Relaxed structures: Sr2SnS3

In Sr2SnS3, every Sr atom was replaced by Ca or Ba. Each began in the structure of Sr2SnS3, and the atoms and the lattice relaxed within its symmetry.

Sr2SnS3 (C2/c), relaxed in r2SCAN:
{"group": "C2/c", "cell": {"a": 13.401, "b": 6.033, "c": 8.462, "beta": 108.4}, "sites": [["S", "4e", 0, 0.0605, 0.25], ["S", "8f", 0.1667, 0.4995, 0.0834], ["Sn", "4e", 0, 0.4914, 0.25], ["Sr", "8f", 0.1661, 0.0001, 0.583]]}

Ca2SnS3 (Immm), relaxed in PBEsol:
{"group": "Immm", "cell": {"a": 4.011, "b": 5.676, "c": 12.137}, "sites": [["Ca", "4i", 0, 0, 0.1654], ["S", "2b", 0, 0.5, 0.5], ["S", "4j", 0, 0.5, 0.1721], ["Sn", "2c", 0, 0, 0.5]]}

Ba2SnS3 (C2/c), unstable to distortion according to a learned potential, relaxed in PBEsol:
{"group": "C2/c", "cell": {"a": 13.715, "b": 6.26, "c": 8.691, "beta": 108.44}, "sites": [["Ba", "8f", 0.1665, 0.0016, 0.5834], ["S", "4e", 0, 0.0791, 0.25], ["S", "8f", 0.16, 0.4978, 0.08], ["Sn", "4e", 0, 0.4911, 0.25]]}

Ca2SnS3 (C2/c), held on the lattice of Sr2SnS3, relaxed in r2SCAN:
{"group": "C2/c", "cell": {"a": 13.401, "b": 6.033, "c": 8.462, "beta": 108.4}, "sites": [["Ca", "8f", 0.1681, 0.0012, 0.084], ["S", "4e", 0, 0.0461, 0.25], ["S", "8f", 0.1741, 0.4997, 0.5871], ["Sn", "4e", 0, 0.4793, 0.25]]}

Ca2SnS3 (C2/c), held on the lattice of Sr2SnS3, relaxed in PBEsol:
{"group": "C2/c", "cell": {"a": 13.247, "b": 5.931, "c": 8.359, "beta": 108.39}, "sites": [["Ca", "8f", 0.1669, 0.0009, 0.0834], ["S", "4e", 0, 0.0316, 0.25], ["S", "8f", 0.1726, 0.4996, 0.5863], ["Sn", "4e", 0, 0.4853, 0.25]]}
